Monoclinic Y2TeSeF2 from first principles

Y2TeSeF2 was built from YSeF (R-3m) by replacing 50% of the Se by Te in an ordered pattern.

How was it computed?
The geometry is from r2SCAN (our DFT code, 500 eV cutoff) under symmetry constraints. Single-point runs followed with the hybrid HSE06 (VASP). Values from PBEsol (our DFT code) follow a separate relaxation.

Computing times, on virtual CPUs of a shared AMD EPYC server
Method | k-points | One run
r2SCAN (our DFT code) | 6×4×6 | 1.7 min on 1 CPU
PBEsol (our DFT code) | 6×4×6 | 63 s on 1 CPU
r2SCAN+D3(BJ)-ATM (our DFT code) | 6×4×6 | 58 s on 1 CPU
DD-RSH-CAM (our DFT code) | 3×2×3 | 2 min on 1 CPU
HSE06 (VASP) | 3×2×3 | not given
One run is the wall time to compute the 12-atom cell from scratch, at fixed geometry with those k-points, plus any analysis of its bands, orbitals and charges, which differs between methods. One run of DD-RSH-CAM (our DFT code) leaves out the run for its permittivity.

Spin-orbit coupling is left out of the properties listed below, though the crystal holds Te.

Where are the atoms?
The crystal is monoclinic (C2/m). Its primitive cell in extended XYZ format, in Å:
12
Lattice="-4.0994 0 0 0 -7.1067 -0.0355 2.0497 1.229 9.3979" pbc="T T T"
F 0 0 9.061
F 0 -4.714 0.068
F 0 -2.324 0.319
F 0 -4.717 9.277
Te 0 0.033 2.849
Te 0 -2.357 6.531
Se -2.05 -3.522 3.085
Se -2.05 -5.909 6.26
Y -2.05 -5.889 9.152
Y -2.05 -3.542 0.192
Y -2.05 -1.162 4.69
Y 0 -4.715 4.672

What does the calculation predict?
Property | r2SCAN | HSE06 | PBEsol
Band gap (eV) | 1.23 | 1.61 | 0.68
Formation energy (eV/atom) | −3.010 | n/a | −2.697
Volume per atom (Å³) | 22.80 | n/a | 22.11
Mean static permittivity | 18.1 | n/a | n/a
Bulk modulus (GPa) | n/a | n/a | 67
Harmonic-mean hole mass (m_e) | 0.37 | n/a | 0.32

In r2SCAN the gap is indirect; the valence edge is mainly Te p; the conduction edge is mainly Y d.

What is known of its stability?
At 0 K, r2SCAN finds no imaginary vibration at the zone centre. Its r2SCAN energy of mixing from YSeF and YTeF in the R-3m structure is +10 meV/atom.